Crystal record: Na3LiTa2Nb2O12 (Cm)

This crystal was derived from Li2TaNbO6 (Amm2; itself made from LiTaO3 by substitution) by replacing 75% of the Li by Na in an ordered pattern.

The geometry is from PBE (VASP, 520 eV cutoff) under symmetry constraints. Values from the machine-learned potential SevenNet-0+D3(BJ) follow a separate relaxation.

Computing times, on virtual CPUs of a shared server
Method | k-points | One run
PBE (VASP) | 3×3×3 | 4.8 min on 2 CPUs
SevenNet-0+D3(BJ) | n/a | under 1 s on 1 CPU
One run is the wall time to compute the 20-atom cell from scratch, at fixed geometry with those k-points, plus any analysis of its bands, orbitals and charges, which differs between methods.

The crystal is monoclinic, Cm (No. 8), with a = 13.724 Å, b = 7.091 Å, c = 8.126 Å, β = 123.9°. Its sites are Na 2a (0.6343, 0, 0.124), 2a (0.1167, 0, 0.623), 2a (0.3755, 0, 0.875); Li 2a (0.8755, 0, 0.375); O 2a (0.7737, 0, 0.468), 2a (0.2438, 0, 0.965), 2a (0.9763, 0, 0.284), 2a (0.5063, 0, 0.787), 4b (0.1224, 0.177, 0.143), 4b (0.1274, 0.323, 0.607), 4b (0.3748, 0.179, 0.375), 4b (0.3747, 0.323, 0.875); Nb 2a (0.7564, 0, 0.670), 2a (0.2485, 0, 0.188); Ta 2a (0.9934, 0, 0.079), 2a (0.5013, 0, 0.561). Ta has 5 O at 1.80 to 2.00 Å; Nb has 5 O at 1.78 to 2.00 Å.

Property | Method and value
Band gap (eV) | PBE gives 3.64
Formation energy (eV/atom) | PBE gives −2.484, SevenNet-0+D3(BJ) gives −2.429
Volume per atom (Å³) | PBE gives 16.40, SevenNet-0+D3(BJ) gives 16.05

In PBE the gap is direct in this ordered cell; the valence edge is mainly O p; the conduction edge is mainly Nb d.

At 0 K, SevenNet-0+D3(BJ) finds almost no stiffness against one strain.